Relaxed structures: Cu2I3

In Cu2I3, one Cu atom in 12 (site 2 of 2) was replaced by Zn, Ag or Hg. All runs used one cell of 30 atoms, in which the atoms and the lattice relaxed.

Cu2I3 (Cc), relaxed in HSE06:
{"group": "Cc", "cell": {"a": 7.289, "b": 12.688, "c": 7.187, "beta": 108.45}, "sites": [["Cu", "4a", 0.0002, 0.0843, 0.0006], ["Cu", "4a", 0.0137, 0.2513, 0.5015], ["I", "4a", 0.1326, 0.4177, 0.3761], ["I", "4a", 0.136, 0.2527, 0.8832], ["I", "4a", 0.1409, 0.0818, 0.38]]}

Zn substituting for Cu (site 2 of 2) in Cu2I3 (Cc), 1 in 12, relaxed in r2SCAN:
30
Lattice="-1.2967 -6.323 -6.8223 -1.3032 6.333 -6.8303 9.6267 -0.0007 -6.833" pbc="T T T"
I 7.15 1.044 -17.881
Cu 5.843 -1.025 -17.036
I 5.975 -1.028 -14.461
I 2.311 1.084 -14.536
I 5.95 3.19 -14.465
Cu 4.687 1.073 -13.653
Cu 8.305 -5.295 -13.634
Cu 4.788 -3.176 -13.643
I 4.786 -3.191 -11.052
I 1.147 -1.018 -11.121
I 8.392 -1.04 -11.061
I 4.802 1.039 -11.071
I 8.382 3.139 -11.05
I 4.777 5.264 -11.112
I 1.141 3.157 -11.046
Cu 7.251 -3.15 -10.229
Zn -0.016 -3.128 -10.23
Cu 3.56 -1.071 -10.227
Cu 3.615 3.185 -10.229
I 3.651 -1.022 -7.65
I 7.225 1.041 -7.667
I -0.055 1.055 -7.665
I -0.041 -3.128 -7.581
I 3.616 3.185 -7.649
I 0 5.301 -7.642
Cu 2.343 1.078 -6.866
Cu 2.481 -3.167 -6.806
Cu -1.201 3.161 -6.847
I 2.494 1.004 -4.244
Cu 1.147 -1.093 -3.388

Zn substituting for Cu (site 2 of 2) in Cu2I3 (Cc), 1 in 12, relaxed in PBEsol:
30
Lattice="-1.2633 -6.1748 -6.6853 -1.2707 6.1838 -6.6923 9.4223 -0.0019 -6.7029" pbc="T T T"
I 7.057 1.025 -17.51
Cu 5.738 -1.01 -16.701
I 2.255 1.011 -14.28
I 5.901 -1.008 -14.16
I 5.8 3.174 -14.164
Cu 8.148 -5.162 -13.367
Cu 4.687 -3.112 -13.377
Cu 4.601 1.054 -13.383
I 8.198 -0.968 -10.867
I 1.12 -0.942 -10.932
I 4.667 5.184 -10.925
I 4.663 -3.177 -10.82
I 4.748 1.017 -10.836
I 1.095 3.026 -10.812
I 8.165 3.008 -10.826
Cu 7.095 -3.069 -10.031
Zn -0.015 -3.047 -10.027
Cu 3.489 -1.056 -10.027
Cu 3.536 3.119 -10.033
I 3.62 -1.007 -7.484
I -0.068 0.986 -7.536
I 7.059 0.969 -7.542
I 3.515 3.165 -7.486
I 0.051 5.171 -7.474
I -0.064 -2.998 -7.4
Cu 2.418 -3.108 -6.676
Cu 2.302 1.053 -6.724
Cu -1.179 3.079 -6.704
I 2.495 0.972 -4.15
Cu 1.132 -1.066 -3.325

Zn substituting for Cu (site 2 of 2) in Cu2I3 (Cc), 1 in 12, relaxed in HSE06:
30
Lattice="-1.3324 -6.3571 -6.8391 -1.3485 6.3786 -6.856 9.6916 -0.0032 -6.8095" pbc="T T T"
I 7.141 1.063 -17.889
Cu 5.828 -1.024 -17.05
I 2.292 1.116 -14.601
I 5.964 -1.037 -14.466
I 5.957 3.216 -14.463
Cu 4.778 -3.207 -13.661
Cu 4.665 1.087 -13.679
Cu 8.329 -5.333 -13.625
I 1.118 -1.025 -11.154
I 4.799 -3.217 -11.054
I 4.791 1.05 -11.093
I 1.112 3.197 -11.075
I 4.791 5.301 -11.128
I 8.419 -1.016 -10.996
I 8.431 3.159 -11.024
Cu 3.548 -1.081 -10.251
Cu 3.603 3.216 -10.251
Cu 7.277 -3.162 -10.218
Zn -0.059 -3.131 -10.25
I 3.649 -1.022 -7.666
I -0.088 1.063 -7.67
I 3.629 3.198 -7.665
I -0.032 5.338 -7.659
I -0.07 -3.142 -7.597
I 7.265 1.015 -7.622
Cu 2.328 1.087 -6.882
Cu -1.241 3.185 -6.861
Cu 2.48 -3.188 -6.822
I 2.487 1.026 -4.247
Cu 1.136 -1.096 -3.389

Ag substituting for Cu (site 2 of 2) in Cu2I3 (Cc), 1 in 12, relaxed in r2SCAN:
30
Lattice="-1.3373 -6.34 -6.8461 -1.321 6.3371 -6.8465 9.6036 0.0126 -6.8071" pbc="T T T"
I 7.054 1.02 -17.871
Cu 5.736 -1.061 -17.069
I 5.91 -1.033 -14.488
I 2.262 1.087 -14.544
I 5.882 3.196 -14.494
Cu 4.725 -3.182 -13.659
Cu 4.636 1.082 -13.661
Cu 8.271 -5.273 -13.61
I 1.155 -0.865 -11.206
I 4.738 -3.168 -11.068
I 4.801 1.057 -11.081
I 8.212 3.138 -11.095
I 4.694 5.297 -11.083
I 8.378 -1.04 -11.034
I 1.121 3.122 -11.034
Cu 3.487 -1.041 -10.275
Ag -0.071 -3.117 -10.246
Cu 7.206 -3.147 -10.236
Cu 3.589 3.179 -10.231
I 3.607 -1.053 -7.693
I -0.069 1.062 -7.682
I 7.234 1.066 -7.65
I -0.034 5.299 -7.66
I 3.592 3.17 -7.632
I -0.064 -3.131 -7.451
Cu -1.251 3.16 -6.86
Cu 2.436 -3.182 -6.779
Cu 2.322 1.044 -6.843
I 2.551 0.902 -4.283
Cu 1.168 -1.096 -3.401

Ag substituting for Cu (site 2 of 2) in Cu2I3 (Cc), 1 in 12, relaxed in PBEsol:
30
Lattice="-1.295 -6.1789 -6.7022 -1.2794 6.1789 -6.7053 9.4016 0.0135 -6.685" pbc="T T T"
I 6.985 1.005 -17.505
Cu 5.658 -1.037 -16.725
I 2.211 1.013 -14.275
I 5.856 -1.007 -14.181
I 5.747 3.18 -14.19
Cu 8.113 -5.128 -13.35
Cu 4.637 -3.108 -13.391
Cu 4.559 1.063 -13.39
I 1.131 -0.811 -11.008
I 8.19 -0.961 -10.854
I 8.031 2.995 -10.862
I 4.603 5.21 -10.898
I 4.622 -3.155 -10.834
I 4.752 1.033 -10.845
I 1.081 2.992 -10.798
Cu 3.433 -1.028 -10.067
Cu 7.058 -3.057 -10.039
Ag -0.052 -3.036 -10.036
Cu 3.518 3.114 -10.031
I -0.07 0.989 -7.561
I 3.592 -1.026 -7.521
I 7.064 0.992 -7.541
I 3.493 3.161 -7.469
I 0.029 5.164 -7.485
I -0.088 -2.98 -7.293
Cu 2.29 1.032 -6.71
Cu -1.215 3.07 -6.718
Cu 2.382 -3.103 -6.65
I 2.553 0.887 -4.183
Cu 1.149 -1.068 -3.329

Ag substituting for Cu (site 2 of 2) in Cu2I3 (Cc), 1 in 12, relaxed in HSE06:
30
Lattice="-1.3882 -6.3664 -6.8594 -1.3663 6.3705 -6.8673 9.6412 0.0209 -6.764" pbc="T T T"
I 7.002 1.044 -17.87
Cu 5.68 -1.052 -17.067
I 5.876 -1.032 -14.482
I 2.202 1.074 -14.521
I 5.854 3.226 -14.477
Cu 4.682 -3.195 -13.653
Cu 4.595 1.099 -13.659
Cu 8.252 -5.282 -13.593
I 1.103 -0.843 -11.196
I 4.78 1.075 -11.074
I 8.224 3.156 -11.064
I 4.674 5.344 -11.069
I 4.717 -3.178 -11.048
I 8.393 -1.025 -11.002
I 1.075 3.142 -11.04
Ag -0.138 -3.116 -10.267
Cu 3.451 -1.037 -10.273
Cu 7.201 -3.139 -10.209
Cu 3.557 3.209 -10.23
I 3.595 -1.059 -7.687
I -0.099 1.057 -7.696
I -0.076 5.324 -7.68
I 7.254 1.063 -7.619
I 3.585 3.194 -7.618
I -0.103 -3.133 -7.464
Cu -1.301 3.168 -6.887
Cu 2.413 -3.198 -6.777
Cu 2.299 1.053 -6.845
I 2.55 0.919 -4.279
Cu 1.152 -1.096 -3.403

Hg substituting for Cu (site 2 of 2) in Cu2I3 (Cc), 1 in 12, relaxed in r2SCAN:
30
Lattice="-1.334 -6.3632 -6.8607 -1.318 6.3655 -6.8659 9.662 0.0149 -6.8399" pbc="T T T"
I 7.109 1.03 -17.922
Cu 5.77 -1.029 -17.102
I 2.3 1.117 -14.608
I 5.941 -1.031 -14.527
I 5.933 3.208 -14.544
Cu 4.773 -3.193 -13.705
Cu 4.677 1.093 -13.715
Cu 8.304 -5.326 -13.641
I 1.22 -0.845 -11.271
I 4.787 -3.182 -11.111
I 8.422 -1.046 -11.058
I 4.833 1.072 -11.131
I 1.149 3.157 -11.067
I 8.246 3.163 -11.133
I 4.742 5.304 -11.143
Cu 7.254 -3.162 -10.27
Hg -0.033 -3.083 -10.283
Cu 3.584 -1.042 -10.302
Cu 3.626 3.199 -10.262
I 3.629 -1.052 -7.722
I -0.067 1.07 -7.68
I 7.273 1.072 -7.679
I 3.633 3.167 -7.674
I -0.031 5.322 -7.674
I -0.062 -3.152 -7.435
Cu 2.344 1.054 -6.901
Cu -1.255 3.18 -6.902
Cu 2.484 -3.187 -6.794
I 2.568 0.881 -4.303
Cu 1.149 -1.125 -3.393

Hg substituting for Cu (site 2 of 2) in Cu2I3 (Cc), 1 in 12, relaxed in PBEsol:
30
Lattice="-1.2966 -6.2115 -6.724 -1.2822 6.2095 -6.725 9.4594 0.0114 -6.7139" pbc="T T T"
I 7.028 1.006 -17.554
Cu 5.681 -1.019 -16.767
I 2.244 1.037 -14.342
I 5.875 -1.013 -14.227
I 5.789 3.187 -14.244
Cu 8.15 -5.188 -13.382
Cu 4.677 -3.129 -13.441
Cu 4.595 1.069 -13.446
I 1.197 -0.787 -11.085
I 4.643 5.214 -10.957
I 4.669 -3.171 -10.881
I 8.235 -0.975 -10.872
I 4.779 1.042 -10.897
I 8.039 3.02 -10.907
I 1.106 3.024 -10.832
Cu 7.104 -3.081 -10.076
Hg -0.03 -3.015 -10.077
Cu 3.513 -1.035 -10.102
Cu 3.551 3.127 -10.067
I 3.603 -1.035 -7.555
I -0.074 1 -7.552
I 7.106 0.996 -7.558
I 3.533 3.148 -7.512
I 0.024 5.19 -7.502
I -0.088 -3.01 -7.26
Cu 2.309 1.032 -6.761
Cu -1.228 3.093 -6.758
Cu 2.42 -3.123 -6.666
I 2.577 0.853 -4.208
Cu 1.137 -1.093 -3.326

Hg substituting for Cu (site 2 of 2) in Cu2I3 (Cc), 1 in 12, relaxed in HSE06:
30
Lattice="-1.3721 -6.3898 -6.873 -1.3681 6.4084 -6.891 9.7296 0.0127 -6.8096" pbc="T T T"
I 7.094 1.055 -17.926
Cu 5.747 -1.018 -17.107
I 2.272 1.143 -14.646
I 5.929 -1.031 -14.525
I 5.94 3.237 -14.533
Cu 4.763 -3.214 -13.712
Cu 4.652 1.112 -13.733
Cu 8.322 -5.356 -13.628
I 1.183 -0.866 -11.288
I 4.803 -3.2 -11.104
I 4.82 1.085 -11.146
I 1.112 3.194 -11.091
I 8.306 3.184 -11.093
I 4.75 5.343 -11.15
I 8.458 -1.025 -11.003
Hg -0.087 -3.088 -10.299
Cu 3.572 -1.048 -10.315
Cu 3.608 3.229 -10.28
Cu 7.285 -3.166 -10.248
I 3.629 -1.05 -7.727
I -0.098 1.08 -7.681
I 3.647 3.177 -7.686
I -0.071 5.357 -7.692
I 7.312 1.05 -7.637
I -0.093 -3.159 -7.464
Cu 2.329 1.066 -6.912
Cu -1.298 3.201 -6.915
Cu 2.48 -3.201 -6.803
I 2.557 0.914 -4.297
Cu 1.137 -1.128 -3.392
